Trigonal CsK4LiBi2 from first principles

CsK4LiBi2 was derived from CsNa5Bi2 (P3m1) by replacing 20% of the Na by Li in an ordered pattern, then replacing Na by K.

Method
VASP relaxed the cell in r2SCAN, with PBE PAW potentials (Li_sv, K_sv, Cs_sv, Bi_d), a 520 eV cutoff, Gaussian smearing of 0.1 eV. That geometry also served for optPBE-vdW (VASP). A copy was also relaxed with PBEsol (GPAW) and the machine-learned potential MACE-MPA-0.

Computing times, on virtual CPUs of a shared AMD EPYC server
Method | k-points | One run
r2SCAN (VASP) | 7×7×3 | not given
PBEsol (GPAW) | 7×7×3 | 2.4 min on 2 CPUs
optPBE-vdW (VASP) | 7×7×3 | not given
HSE06 (VASP) | 4×4×2 | not given
HSEsol (VASP) | 4×4×2 | not given
MACE-MPA-0 | n/a | under 1 s on 1 CPU
One run is the wall time to compute the 8-atom cell from scratch, at fixed geometry with those k-points, plus any analysis of its bands, orbitals and charges, which differs between methods.

A machine-learned potential finds that this structure, once disturbed, distorts and gains at least 31 meV per atom. Spin-orbit coupling is left out of the properties listed below, though the crystal holds Bi. optPBE-vdW is a nonlocal van der Waals functional whose exchange was fitted to molecular dimers. optPBE-vdW typically makes a semiconductor's gap 1.0 eV too narrow. The density of states is a broadened average over interpolated bands, and can be 20% or more from the value at the Fermi level itself.

Structure
The crystal is trigonal, P3m1 (No. 156), with a = 6.168 Å, c = 10.739 Å. Its sites are Li 1a (0, 0, 0.3569); K 1b (1/3, 2/3, 0.4778), 1b (1/3, 2/3, 0.8154), 1c (2/3, 1/3, 0.2037), 1c (2/3, 1/3, 0.6162); Cs 1a (0, 0, 0.9972); Bi 1a (0, 0, 0.6243), 1b (1/3, 2/3, 0.1614).

Stability
At 0 K, MACE-MPA-0 finds it unstable, with imaginary vibration in a supercell of 32 atoms (down to 34i cm⁻¹).

Properties
Property | Method and value
Band gap (eV) | r2SCAN gives 0.30, PBEsol gives 0.02, optPBE-vdW gives 0.00
Formation energy (eV/atom) | r2SCAN gives −0.460, PBEsol gives −0.350, MACE-MPA-0 gives −0.322
Volume per atom (Å³) | r2SCAN gives 44.22, PBEsol gives 42.67, MACE-MPA-0 gives 44.56
Density of states at E_F (states/eV per atom) | optPBE-vdW gives 0.42

In r2SCAN the gap is indirect; the valence edge is mainly Bi p; the conduction edge is mainly Bi s and K s.